Relaxed structures: BaLaAuTe3

One point defect at a time was put into BaLaAuTe3: Te vacancy (next to 2 Ba and 3 La); Ba vacancy; Li interstitial. The perfect cell has 24 atoms. Its lattice was held, and the atoms relaxed.

A neutral Te vacancy (next to 2 Ba and 3 La) in BaLaAuTe3 (P21/m), 24-atom cell, spin-polarized, relaxed in PBEsol:
23
Lattice="0 -9.0284 0 9.3098 0 0.0018 -2.3852 4.5142 9.7033" pbc="T T T"
Te 8.116 -7.918 1.284
Te 8.116 -3.367 1.284
Te 3.666 -7.915 1.573
La 5.916 -5.643 1.609
Te 3.666 -3.37 1.573
La 5.911 -1.129 1.692
Ba 1.166 -5.643 2.349
Ba 1.174 -1.129 2.363
Au 7.524 -3.446 4.033
Au 7.524 1.189 4.033
Te 5.899 -5.643 4.742
Te 6.008 -1.129 4.741
Te 1.015 -3.392 4.987
Te 1.015 1.135 4.987
Au -0.523 -5.643 5.707
Au -0.533 -1.129 5.687
Ba 5.771 -3.369 7.328
Ba 5.771 1.112 7.328
La 0.942 -3.362 8.092
Te 3.239 -1.129 8.082
La 0.942 1.105 8.092
Te -1.229 -1.129 8.405
Te -1.244 3.386 8.402

A neutral Ba vacancy in BaLaAuTe3 (P21/m), 24-atom cell, relaxed in PBEsol:
23
Lattice="0 -9.0284 0 9.3098 0 0.0018 -2.3852 4.5142 9.7033" pbc="T T T"
Te 8.208 -7.877 1.308
Te 8.208 -3.408 1.308
La 5.969 -5.643 1.543
La 5.978 -1.129 1.511
Te 3.738 -7.896 1.604
Te 3.738 -3.389 1.604
Ba 1.239 -1.129 2.359
Au 7.473 -3.334 4.003
Au 7.473 1.077 4.003
Te 6.038 -5.643 4.698
Te 5.967 -1.129 4.678
Te 0.846 -3.402 4.976
Te 0.846 1.145 4.976
Au -0.59 -5.643 5.734
Au -0.511 -1.129 5.812
Ba 5.732 -3.38 7.347
Ba 5.732 1.123 7.347
Te 3.225 -1.129 8.023
Te 3.211 3.386 7.989
La 0.963 -3.376 8.154
La 0.963 1.118 8.154
Te -1.265 3.386 8.446
Te -1.269 -1.129 8.47

A neutral Li interstitial in BaLaAuTe3 (P21/m), 24-atom cell, relaxed in PBEsol:
25
Lattice="0 -9.0284 0 9.3098 0 0.0018 -2.3852 4.5142 9.7033" pbc="T T T"
Te 8.182 -7.839 1.344
Te 8.185 -3.393 1.262
La 5.917 -5.605 1.543
La 5.973 -1.123 1.543
Te 3.661 -7.918 1.559
Te 3.709 -3.313 1.628
Ba 1.296 -5.594 2.34
Ba 1.182 -1.111 2.327
Au 5.217 1.052 3.838
Au 7.818 -4.303 3.855
Li 7.858 1.321 4.141
Te 5.569 -5.465 4.75
Te 6.329 -1.217 4.714
Te 0.885 -3.272 4.94
Te 1.258 1.164 4.995
Au -0.422 -0.877 5.765
Au -0.215 -5.747 5.862
Ba 5.808 1.125 7.353
Ba 5.816 -3.346 7.475
La 1.083 -3.349 8.049
Te 3.323 -1.112 8.053
La 1.08 1.155 8.129
Te 3.342 3.418 8.083
Te -1.151 3.408 8.416
Te -1.109 -1.099 8.465
